Relaxed structures: Sc2FeS4

In Sc2FeS4, one Fe atom in 4 was replaced by Al, Co or Cd. All runs used one cell of 28 atoms, in which the atoms and the lattice relaxed.

Sc2FeS4 (I41/amd), spin-polarized, relaxed in PBEsol:
{"group": "I4_1/amd", "origin": 2, "cell": {"a": 7.307, "c": 10.329}, "sites": [["Fe", "4b", 0, 0.25, 0.375], ["S", "16h", 0, 0.0053, 0.7526], ["Sc", "8c", 0, 0, 0]]}

Al substituting for Fe in Sc2FeS4 (I41/amd), 1 in 4, spin-polarized, relaxed in PBEsol:
{"group": "P-4m2", "cell": {"a": 7.307, "c": 10.33}, "sites": [["Al", "1d", 0, 0, 0.5], ["Fe", "1b", 0.5, 0.5, 0], ["Fe", "2g", 0, 0.5, 0.7517], ["S", "4j", 0, 0.2435, 0.8768], ["S", "4j", 0, 0.255, 0.3734], ["S", "4k", 0.2442, 0.5, 0.1288], ["S", "4k", 0.2533, 0.5, 0.6219], ["Sc", "4j", 0, 0.2502, 0.122], ["Sc", "4k", 0.2569, 0.5, 0.3752]]}

Al substituting for Fe in Sc2FeS4 (I41/amd), 1 in 4, spin-polarized, relaxed in r2SCAN:
{"group": "P-4m2", "cell": {"a": 7.401, "c": 10.508}, "sites": [["Al", "1d", 0, 0, 0.5], ["Fe", "1b", 0.5, 0.5, 0], ["Fe", "2g", 0, 0.5, 0.752], ["S", "4j", 0, 0.2413, 0.8799], ["S", "4j", 0, 0.2525, 0.3744], ["S", "4k", 0.241, 0.5, 0.1324], ["S", "4k", 0.2572, 0.5, 0.6201], ["Sc", "4j", 0, 0.2495, 0.1226], ["Sc", "4k", 0.2555, 0.5, 0.3762]]}

Co substituting for Fe in Sc2FeS4 (I41/amd), 1 in 4, spin-polarized, relaxed in PBEsol:
{"group": "P-4m2", "cell": {"a": 7.294, "c": 10.312}, "sites": [["Co", "1d", 0, 0, 0.5], ["Fe", "1b", 0.5, 0.5, 0], ["Fe", "2g", 0, 0.5, 0.7498], ["S", "4j", 0, 0.2454, 0.8781], ["S", "4j", 0, 0.2528, 0.374], ["S", "4k", 0.2449, 0.5, 0.1278], ["S", "4k", 0.2557, 0.5, 0.6231], ["Sc", "4j", 0, 0.2496, 0.127], ["Sc", "4k", 0.2474, 0.5, 0.3759]]}

Co substituting for Fe in Sc2FeS4 (I41/amd), 1 in 4, spin-polarized, relaxed in r2SCAN:
{"group": "P-4m2", "cell": {"a": 7.426, "c": 10.457}, "sites": [["Co", "1d", 0, 0, 0.5], ["Fe", "1b", 0.5, 0.5, 0], ["Fe", "2g", 0, 0.5, 0.7493], ["S", "4j", 0, 0.241, 0.8789], ["S", "4j", 0, 0.257, 0.3729], ["S", "4k", 0.2405, 0.5, 0.1298], ["S", "4k", 0.2602, 0.5, 0.6218], ["Sc", "4j", 0, 0.2486, 0.1261], ["Sc", "4k", 0.2493, 0.5, 0.3755]]}

Cd substituting for Fe in Sc2FeS4 (I41/amd), 1 in 4, spin-polarized, relaxed in PBEsol:
{"group": "P-4m2", "cell": {"a": 7.365, "c": 10.42}, "sites": [["Cd", "1d", 0, 0, 0.5], ["Fe", "1b", 0.5, 0.5, 0], ["Fe", "2g", 0, 0.5, 0.7499], ["S", "4j", 0, 0.2423, 0.8754], ["S", "4j", 0, 0.2709, 0.3616], ["S", "4k", 0.2453, 0.5, 0.1248], ["S", "4k", 0.2529, 0.5, 0.6199], ["Sc", "4j", 0, 0.2519, 0.1202], ["Sc", "4k", 0.2545, 0.5, 0.3714]]}

Cd substituting for Fe in Sc2FeS4 (I41/amd), 1 in 4, spin-polarized, relaxed in r2SCAN:
{"group": "P-4m2", "cell": {"a": 7.471, "c": 10.583}, "sites": [["Cd", "1d", 0, 0, 0.5], ["Fe", "1b", 0.5, 0.5, 0], ["Fe", "2g", 0, 0.5, 0.7504], ["S", "4j", 0, 0.2396, 0.8782], ["S", "4j", 0, 0.2709, 0.3617], ["S", "4k", 0.2418, 0.5, 0.1267], ["S", "4k", 0.2567, 0.5, 0.6183], ["Sc", "4j", 0, 0.2525, 0.1207], ["Sc", "4k", 0.2532, 0.5, 0.3719]]}
